Relaxed structures: SrS

In SrS, every Sr atom was replaced by Ca or Ba. Each began in the structure of SrS, and the atoms and the lattice relaxed within its symmetry.

CaS (Fm-3m), relaxed in LAK (VASP):
{"group": "Fm-3m", "cell": {"a": 5.734}, "sites": [["Ca", "4a", 0, 0, 0], ["S", "4b", 0, 0, 0.5]]}

BaS (Fm-3m), relaxed in LAK (VASP):
{"group": "Fm-3m", "cell": {"a": 6.475}, "sites": [["Ba", "4a", 0, 0, 0], ["S", "4b", 0, 0, 0.5]]}

CaS (Fm-3m), held on the lattice of SrS, relaxed in r2SCAN (VASP):
{"group": "Fm-3m", "cell": {"a": 6.048}, "sites": [["Ca", "4a", 0, 0, 0], ["S", "4b", 0, 0, 0.5]]}

CaS (Fm-3m), held on the lattice of SrS, relaxed in PBE (Quantum ESPRESSO):
{"group": "Fm-3m", "cell": {"a": 6.052}, "sites": [["Ca", "4a", 0, 0, 0], ["S", "4b", 0, 0, 0.5]]}

CaS (Fm-3m), held on the lattice of SrS, relaxed in LAK (VASP):
{"group": "Fm-3m", "cell": {"a": 6.081}, "sites": [["Ca", "4a", 0, 0, 0], ["S", "4b", 0, 0, 0.5]]}
